Relaxed structures: RuFe2Ni

Films of RuFe2Ni with (110) faces were cut to different thicknesses. Each has the bulk's composition, and bare surfaces. The in-plane lattice was held at the bulk's, and all atoms relaxed.

RuFe2Ni (P4/mmm), spin-polarized, relaxed in PBE (Quantum ESPRESSO):
{"group": "P4/mmm", "cell": {"a": 2.974, "c": 5.623}, "sites": [["Fe", "2g", 0, 0, 0.261], ["Ni", "1d", 0.5, 0.5, 0.5], ["Ru", "1c", 0.5, 0.5, 0]]}

The (110) surface of RuFe2Ni (P4/mmm), 4.2 Å film, spin-polarized, relaxed in PBE (Quantum ESPRESSO):
8
Lattice="5.6219 0 0 0 4.205 0 0 0 15.105" pbc="T T F"
Fe 1.434 2.102 6.418
Fe 4.188 2.102 6.418
Ru 0 0 6.639
Ni 2.811 0 6.693
Ni 2.811 2.102 8.412
Ru 0 2.102 8.466
Fe 1.434 0 8.687
Fe 4.188 0 8.687

The (110) surface of RuFe2Ni (P4/mmm), 6.3 Å film, spin-polarized, relaxed in PBE (Quantum ESPRESSO):
12
Lattice="5.6219 0 0 0 4.205 0 0 0 17.2101" pbc="T T F"
Fe 1.428 2.102 6.446
Fe 4.193 2.102 6.446
Ru 0 0 6.585
Ni 2.811 0 6.623
Fe 1.446 0 8.605
Fe 4.176 0 8.605
Ru 0 2.102 8.605
Ni 2.811 2.102 8.605
Ru 0 0 10.625
Ni 2.811 0 10.587
Fe 1.428 2.102 10.764
Fe 4.193 2.102 10.764

The (110) surface of RuFe2Ni (P4/mmm), 8.4 Å film, spin-polarized, relaxed in PBE (Quantum ESPRESSO):
16
Lattice="5.6219 0 0 0 4.205 0 0 0 19.3151" pbc="T T F"
Fe 1.408 2.102 6.377
Fe 4.214 2.102 6.377
Ru 0 0 6.674
Ni 2.811 0 6.657
Ni 2.811 2.102 8.377
Ru 0 2.102 8.546
Fe 1.489 0 8.702
Fe 4.133 0 8.702
Fe 1.489 2.102 10.613
Fe 4.133 2.102 10.613
Ru 0 0 10.769
Ni 2.811 0 10.938
Ru 0 2.102 12.641
Ni 2.811 2.102 12.659
Fe 1.408 0 12.938
Fe 4.214 0 12.938
